Relaxed structures: MgAl2Si2

The outermost plane of Al on both faces of a (11-20) film of MgAl2Si2 was replaced by Sn or Tl. The film has 20 atoms in its cell. They relaxed, at the in-plane lattice that an earlier step gave it.

A (11-20) film of MgAl2Si2, about 8 Å thick (on the ordered crystal's own axes), relaxed in PBEsol (VASP):
20
Lattice="6.5886 0 0 0 7.0348 0 0 0 19.0924" pbc="T T F"
Si 4.902 1.276 6.294
Si 1.687 5.759 6.294
Al 2.437 1.058 6.647
Al 4.151 5.977 6.647
Mg 0 3.517 6.728
Mg 0 0 8.368
Al 4.174 2.315 8.477
Al 2.414 4.72 8.477
Si 1.58 2.368 8.571
Si 5.008 4.667 8.571
Si 5.008 1.149 10.521
Si 1.58 5.886 10.521
Al 2.414 1.202 10.615
Al 4.174 5.833 10.615
Mg 0 3.517 10.724
Mg 0 0 12.365
Al 4.151 2.46 12.446
Al 2.437 4.575 12.446
Si 1.687 2.241 12.798
Si 4.902 4.793 12.798

A (11-20) film of MgAl2Si2, about 8 Å thick (on the ordered crystal's own axes), with Sn for the outermost Al, relaxed in PBEsol (VASP):
20
Lattice="6.5886 0 0 0 7.0348 0 0 0 19.5039" pbc="T T F"
Sn 2.267 1.363 6.352
Sn 4.321 5.672 6.352
Si 5 1.241 6.587
Si 1.589 5.794 6.587
Mg 0 3.517 6.685
Mg 0 0 8.648
Al 4.15 2.276 8.694
Al 2.439 4.759 8.694
Si 1.564 2.397 8.767
Si 5.025 4.638 8.767
Si 5.025 1.121 10.737
Si 1.564 5.914 10.737
Al 2.439 1.241 10.81
Al 4.15 5.793 10.81
Mg 0 3.517 10.856
Mg 0 0 12.819
Si 1.589 2.276 12.917
Si 5 4.758 12.917
Sn 4.321 2.155 13.151
Sn 2.267 4.88 13.151

A (11-20) film of MgAl2Si2, about 8 Å thick (on the ordered crystal's own axes), with Tl for the outermost Al, relaxed in PBEsol (VASP):
20
Lattice="6.5886 0 0 0 7.0348 0 0 0 19.5039" pbc="T T F"
Tl 2.354 1.433 5.86
Tl 4.234 5.602 5.86
Si 5.867 0.937 6.75
Si 0.722 6.098 6.75
Mg 0 3.517 6.928
Si 2.173 2.802 8.539
Si 4.416 4.233 8.539
Al 4.4 1.675 8.631
Al 2.188 5.36 8.631
Mg 0 0 9.269
Mg 0 3.517 10.235
Al 2.188 1.842 10.873
Al 4.4 5.193 10.873
Si 4.416 0.715 10.964
Si 2.173 6.32 10.964
Mg 0 0 12.576
Si 0.722 2.58 12.754
Si 5.867 4.455 12.754
Tl 4.234 2.084 13.644
Tl 2.354 4.951 13.644
